Relaxed structures: Y2O3

Superlattices of Y2O3 and Sc2O3 were built with (0001) interfaces. Each has n planes of Y and then n of Sc, and n was varied. Each stands free: its atoms and lattice relaxed, so the two kinds of layer share one in-plane lattice. The two pure crystals are given unstrained, in the same structure.

Y2O3 (P-3m1), relaxed in PBEsol (GPAW):
{"group": "P-3m1", "cell": {"a": 3.63, "c": 5.772}, "sites": [["O", "1a", 0, 0, 0], ["O", "2d", "1/3", "2/3", 0.6464], ["Y", "2d", "1/3", "2/3", 0.2489]]}

YScO3 (P3m1), 1 + 1 superlattice, unstable to distortion according to a learned potential, relaxed in PBEsol (GPAW):
{"group": "P3m1", "cell": {"a": 3.507, "c": 5.648}, "sites": [["O", "1a", 0, 0, 0.3687], ["O", "1b", "1/3", "2/3", 0.0011], ["O", "1c", "2/3", "1/3", 0.6669], ["Sc", "1a", 0, 0, 0.7334], ["Y", "1c", "2/3", "1/3", 0.2299]]}

YScO3 (P-3m1), 2 + 2 superlattice, unstable to distortion according to a learned potential, relaxed in PBEsol (GPAW):
{"group": "P-3m1", "cell": {"a": 3.51, "c": 11.229}, "sites": [["O", "1a", 0, 0, 0], ["O", "1b", 0, 0, 0.5], ["O", "2d", "1/3", "2/3", 0.3372], ["O", "2d", "1/3", "2/3", 0.8094], ["Sc", "2d", "1/3", "2/3", 0.6174], ["Y", "2d", "1/3", "2/3", 0.1316]]}

Sc2O3 (P-3m1), relaxed in PBEsol (GPAW):
{"group": "P-3m1", "cell": {"a": 3.356, "c": 5.538}, "sites": [["O", "1a", 0, 0, 0], ["O", "2d", "1/3", "2/3", 0.6472], ["Sc", "2d", "1/3", "2/3", 0.2487]]}
